Tetragonal HgAlInSe4 from first principles

This crystal was built from HgIn2Se4 (I-4) by replacing 50% of the In by Al in an ordered pattern.

VASP relaxed the cell in PBEsol, with PBE PAW potentials (Al, Se, In_d, Hg), a 450 eV cutoff, Gaussian smearing of 0.02 eV. That geometry also served for G0W0@PBE (VASP). A copy was also relaxed with the machine-learned potential PET-OMAD-S.

Computing times, on virtual CPUs of a shared Intel Xeon server
Method | k-points | One run
PBEsol (VASP) | 6×6×6 | not given
r2SCAN (GPAW) | 6×6×6 | 8.2 min on 2 CPUs
HSE06 (VASP) | 4×4×4 | not given
G0W0@PBE (VASP) | 3×3×3 | not given
PET-OMAD-S | n/a | under 1 s on 1 CPU
One run is the wall time to compute the 7-atom cell from scratch, at fixed geometry with those k-points, plus any analysis of its bands, orbitals and charges, which differs between methods.

The G0W0@PBE gap is rough, as its k-mesh is coarse. Spin-orbit coupling is left out of the properties listed below, though the crystal holds Hg. The thermal expansion is from quasi-harmonic theory to first order, for the perfect crystal. Against 85 measured crystals, PBEsol's mean coefficient was typically 8% off in insulators and 12% in metals, mostly too low, and one time in ten a quarter off or more. The phonons were computed in supercells, with k-meshes of their own. The learned potential's expansion is only a rough guide: typically 10% off PBEsol's, and at times a third or more.

data_HgAlInSe4
_symmetry_space_group_name_H-M 'I-4'
_symmetry_Int_Tables_number 82
_cell_length_a 5.899
_cell_length_b 5.899
_cell_length_c 10.915
_cell_angle_alpha 90
_cell_angle_beta 90
_cell_angle_gamma 90
loop_
_atom_site_label
_atom_site_fract_x
_atom_site_fract_y
_atom_site_fract_z
Se1 0.2399 0.2511 0.353
Al1 0.5 0 0.25
In1 0 0 0.5
Hg1 0 0 0

At 0 K, PBEsol finds no imaginary vibration at the zone centre.

Property | PBEsol | G0W0@PBE | PET-OMAD-S
Band gap (eV) | 0.89 | 1.77 | n/a
Formation energy (eV/atom) | −0.550 | n/a | −0.551
Volume per atom (Å³) | 27.13 | n/a | 27.08
Mean linear thermal expansion coefficient at 300 K (10⁻⁶/K) | 7.97 | n/a | 7.19

In PBEsol the gap is direct; the valence edge is mainly Se p.